Relaxed structures: Cd4HgS4Te

Films of Cd4HgS4Te with (010) faces were cut to different thicknesses. Each has the bulk's composition, and bare surfaces. Indices refer to the conventional cell of the ordered crystal (Cm). The in-plane lattice was held at the bulk's, and all atoms relaxed.

The (010) surface of Cd4HgS4Te (Cm), 4.2 Å film, relaxed in HSE06:
20
Lattice="12.7146 0.0018 0 -2.7998 10.0397 0 0 0 15.1119" pbc="T T F"
Te 11.049 0.558 5.733
S -0.08 4.655 6.396
S 6.754 6.499 6.417
S 5.411 2.605 6.541
S 1.318 8.637 6.546
Cd 10.841 3.037 6.959
Cd 6.502 8.881 7.049
Cd -0.393 6.975 7.219
Cd 3.749 0.934 7.295
Hg 5.121 4.916 7.465
Hg -2.636 9.935 7.647
Cd 8.706 5.955 7.817
Cd 7.364 1.956 7.892
Cd 1.545 3.861 8.063
Cd 3.084 8.055 8.153
S 9.076 3.618 8.565
S 10.368 7.625 8.571
S 1.797 1.479 8.694
S 4.878 9.676 8.716
Te 3.292 5.577 9.379

The (010) surface of Cd4HgS4Te (Cm), 4.2 Å film, relaxed in PBEsol:
20
Lattice="12.5837 0.0044 0 -2.769 9.9422 0 0 0 15.1119" pbc="T T F"
Te 10.931 0.561 5.774
S -0.095 4.611 6.372
S 6.703 6.447 6.398
S 5.367 2.567 6.498
S 1.291 8.557 6.504
Cd 10.721 3.014 7.009
Cd 6.436 8.796 7.093
Cd -0.388 6.905 7.234
Cd 3.715 0.929 7.298
Hg 5.085 4.861 7.444
Hg -2.591 9.829 7.668
Cd 8.622 5.902 7.814
Cd 7.288 1.936 7.878
Cd 1.529 3.823 8.019
Cd 3.045 7.982 8.103
S 8.967 3.588 8.608
S 10.275 7.541 8.614
S 1.795 1.474 8.714
S 4.812 9.584 8.74
Te 3.255 5.529 9.338

The (010) surface of Cd4HgS4Te (Cm), 4.2 Å film, relaxed in r2SCAN:
20
Lattice="12.6874 0.0111 0 -2.7865 10.0378 0 0 0 15.1119" pbc="T T F"
Te 11.015 0.573 5.722
S -0.08 4.657 6.388
S 6.747 6.505 6.402
S 5.398 2.608 6.52
S 1.316 8.638 6.528
Cd 10.826 3.041 6.982
Cd 6.504 8.883 7.063
Cd -0.385 6.974 7.236
Cd 3.747 0.935 7.303
Hg 5.113 4.921 7.478
Hg -2.624 9.935 7.634
Cd 8.697 5.96 7.809
Cd 7.352 1.961 7.876
Cd 1.553 3.858 8.049
Cd 3.089 8.054 8.13
S 9.053 3.625 8.584
S 10.349 7.632 8.592
S 1.796 1.48 8.71
S 4.871 9.682 8.723
Te 3.278 5.586 9.39

The (010) surface of Cd4HgS4Te (Cm), 6.3 Å film, relaxed in HSE06:
30
Lattice="12.7146 0.0018 0 -2.7998 10.0397 0 0 0 17.2237" pbc="T T F"
Te 11.297 0.511 6.061
S 5.683 2.363 6.42
S -0.127 4.624 6.439
S 7.167 6.504 6.404
S 1.319 8.65 6.438
Cd 10.71 3.091 6.846
Hg 5.47 4.775 6.798
Cd 3.674 0.994 6.92
Cd -0.477 7.023 6.898
Cd 6.481 8.834 6.853
Hg 12.405 0.098 8.612
S 1.917 1.587 8.612
Cd 6.952 1.985 8.612
S 8.991 3.588 8.612
Cd 1.097 4.035 8.612
Te 3.457 5.554 8.612
Cd 8.413 6.118 8.612
S 10.481 7.621 8.612
Cd 2.593 8.231 8.612
S 4.833 9.542 8.612
Cd 3.674 0.994 10.304
Cd -0.477 7.023 10.326
Cd 10.71 3.091 10.377
Hg 5.47 4.775 10.426
Cd 6.481 8.834 10.37
S 5.683 2.363 10.804
S -0.127 4.624 10.785
S 7.167 6.504 10.82
S 1.319 8.65 10.785
Te 11.297 0.511 11.163

The (010) surface of Cd4HgS4Te (Cm), 6.3 Å film, relaxed in PBEsol:
30
Lattice="12.5837 0.0044 0 -2.769 9.9422 0 0 0 17.2237" pbc="T T F"
Te 11.185 0.513 6.064
S 5.634 2.327 6.417
S -0.114 4.574 6.434
S 7.11 6.446 6.402
S 1.319 8.562 6.433
Hg 5.428 4.725 6.845
Cd 10.608 3.059 6.9
Cd 6.434 8.752 6.907
Cd 3.649 0.978 6.975
Cd -0.454 6.948 6.951
Hg 12.249 0.108 8.612
S 1.872 1.576 8.612
Cd 6.858 1.974 8.612
S 8.872 3.567 8.612
Cd 1.058 4 8.612
Te 3.403 5.505 8.612
Cd 8.305 6.073 8.612
S 10.358 7.559 8.612
Cd 2.546 8.162 8.612
S 4.764 9.457 8.612
Cd 3.649 0.978 10.249
Cd 10.608 3.059 10.324
Cd -0.454 6.948 10.272
Cd 6.434 8.752 10.317
Hg 5.428 4.725 10.379
S 5.634 2.327 10.807
S -0.114 4.574 10.79
S 7.11 6.446 10.822
S 1.319 8.562 10.791
Te 11.185 0.513 11.159

The (010) surface of Cd4HgS4Te (Cm), 6.3 Å film, relaxed in r2SCAN:
30
Lattice="12.6874 0.0111 0 -2.7865 10.0378 0 0 0 17.2237" pbc="T T F"
Te 11.269 0.525 6.037
S 5.678 2.346 6.41
S -0.125 4.629 6.432
S 7.179 6.508 6.392
S 1.326 8.654 6.43
Hg 5.497 4.762 6.817
Cd 3.663 0.994 6.946
Cd 10.692 3.1 6.863
Cd -0.464 7.027 6.92
Cd 6.486 8.832 6.869
Hg 12.311 0.131 8.612
S 1.888 1.593 8.612
Cd 6.928 1.983 8.612
S 8.956 3.596 8.612
Cd 1.087 4.044 8.612
Te 3.455 5.558 8.612
Cd 8.402 6.13 8.612
S 10.453 7.647 8.612
Cd 2.583 8.235 8.612
S 4.826 9.542 8.612
Cd 3.663 0.994 10.278
Cd -0.464 7.027 10.304
Cd 10.692 3.1 10.36
Hg 5.497 4.762 10.407
Cd 6.486 8.832 10.354
S 5.678 2.346 10.813
S -0.125 4.629 10.792
S 7.179 6.508 10.831
S 1.326 8.654 10.794
Te 11.269 0.525 11.187

The (010) surface of Cd4HgS4Te (Cm), 8.4 Å film, relaxed in HSE06:
40
Lattice="12.7146 0.0018 0 -2.7998 10.0397 0 0 0 19.3356" pbc="T T F"
Te 11.233 0.526 5.962
S 5.729 2.383 6.366
S -0.142 4.583 6.401
S 7.155 6.555 6.404
S 1.297 8.636 6.384
Hg 5.516 4.78 6.838
Cd 3.786 0.979 6.998
Cd 10.729 3.047 6.99
Cd -0.411 6.961 7.015
Cd 6.506 8.872 7.013
Hg 9.837 10.028 8.294
Cd 1.186 3.933 8.427
Cd 2.688 8.219 8.427
Cd 7.016 2.036 8.518
Cd 8.421 6.103 8.538
Te 3.483 5.535 8.606
S 2.02 1.528 8.656
S 9.039 3.608 8.728
S 10.541 7.541 8.699
S 4.834 9.585 8.709
S 5.583 2.52 10.636
S -0.123 4.564 10.626
S 1.282 8.627 10.608
Te 11.24 0.516 10.729
S 6.978 6.549 10.68
Cd 3.463 1.082 10.797
Cd -0.741 7.055 10.818
Cd 10.446 3.2 10.908
Cd 6.143 8.953 10.908
Hg 4.879 5.007 11.042
Cd 7.346 1.942 12.32
Cd 1.549 3.851 12.323
Cd 8.743 6 12.338
Cd 2.972 8.066 12.346
Hg -2.241 9.799 12.498
S 2.198 1.535 12.932
S 4.815 9.603 12.934
S 9.054 3.618 12.952
S -2.029 7.402 12.969
Te 3.476 5.545 13.374

The (010) surface of Cd4HgS4Te (Cm), 8.4 Å film, relaxed in PBEsol:
40
Lattice="12.5837 0.0044 0 -2.769 9.9422 0 0 0 19.3356" pbc="T T F"
Te 11.109 0.533 5.985
S 5.684 2.339 6.376
S -0.141 4.538 6.403
S 7.099 6.505 6.41
S 1.286 8.553 6.385
Hg 5.491 4.722 6.884
Cd 3.765 0.961 7.075
Cd 10.632 3.016 7.064
Cd -0.386 6.887 7.081
Cd 6.461 8.789 7.088
Hg 9.722 9.934 8.309
Cd 1.159 3.897 8.426
Cd 2.651 8.145 8.425
Cd 6.937 2.021 8.528
Cd 8.323 6.052 8.545
Te 3.44 5.483 8.607
S 1.984 1.517 8.68
S 10.423 7.472 8.719
S 4.774 9.496 8.74
S 8.933 3.583 8.76
S 5.515 2.498 10.616
S -0.133 4.523 10.596
S 1.257 8.552 10.576
Te 11.116 0.514 10.729
S 6.891 6.49 10.656
Cd 3.416 1.079 10.791
Cd -0.739 6.99 10.808
Cd 10.328 3.176 10.91
Cd 6.066 8.87 10.909
Hg 4.815 4.96 11.026
Cd 1.554 3.816 12.247
Cd 7.291 1.918 12.255
Cd 8.672 5.934 12.261
Cd 2.956 7.985 12.271
Hg -2.186 9.691 12.451
S 2.192 1.531 12.926
S 4.767 9.511 12.933
S 8.962 3.584 12.95
S -1.993 7.308 12.959
Te 3.432 5.501 13.351

The (010) surface of Cd4HgS4Te (Cm), 8.4 Å film, relaxed in r2SCAN:
40
Lattice="12.6874 0.0111 0 -2.7865 10.0378 0 0 0 19.3356" pbc="T T F"
Te 11.198 0.54 5.953
S 5.731 2.353 6.353
S -0.151 4.592 6.387
S 7.174 6.574 6.389
S 1.293 8.644 6.373
Hg 5.584 4.755 6.827
Cd 3.779 0.98 7.038
Cd 10.714 3.054 7.018
Cd -0.398 6.964 7.045
Cd 6.509 8.876 7.05
Hg 12.553 0.01 8.315
Cd 1.18 3.936 8.41
Cd 2.681 8.222 8.418
Cd 7.001 2.038 8.52
Cd 8.406 6.115 8.544
Te 3.485 5.536 8.556
S 1.999 1.533 8.672
S 9.012 3.618 8.744
S 10.515 7.555 8.716
S 4.825 9.587 8.731
S 5.565 2.53 10.619
S -0.125 4.563 10.604
S 1.276 8.632 10.592
S 6.949 6.557 10.663
Te 11.222 0.523 10.78
Cd 3.455 1.091 10.791
Cd -0.736 7.051 10.816
Cd 10.418 3.209 10.918
Cd 6.13 8.96 10.926
Hg 4.816 5.024 11.02
Cd 7.339 1.951 12.29
Cd 1.559 3.851 12.286
Cd 8.729 6.004 12.298
Cd 2.977 8.067 12.317
Hg -2.153 9.768 12.508
S 2.224 1.549 12.946
S 4.8 9.616 12.949
S 9.03 3.631 12.963
S -2.006 7.366 12.983
Te 3.461 5.554 13.382
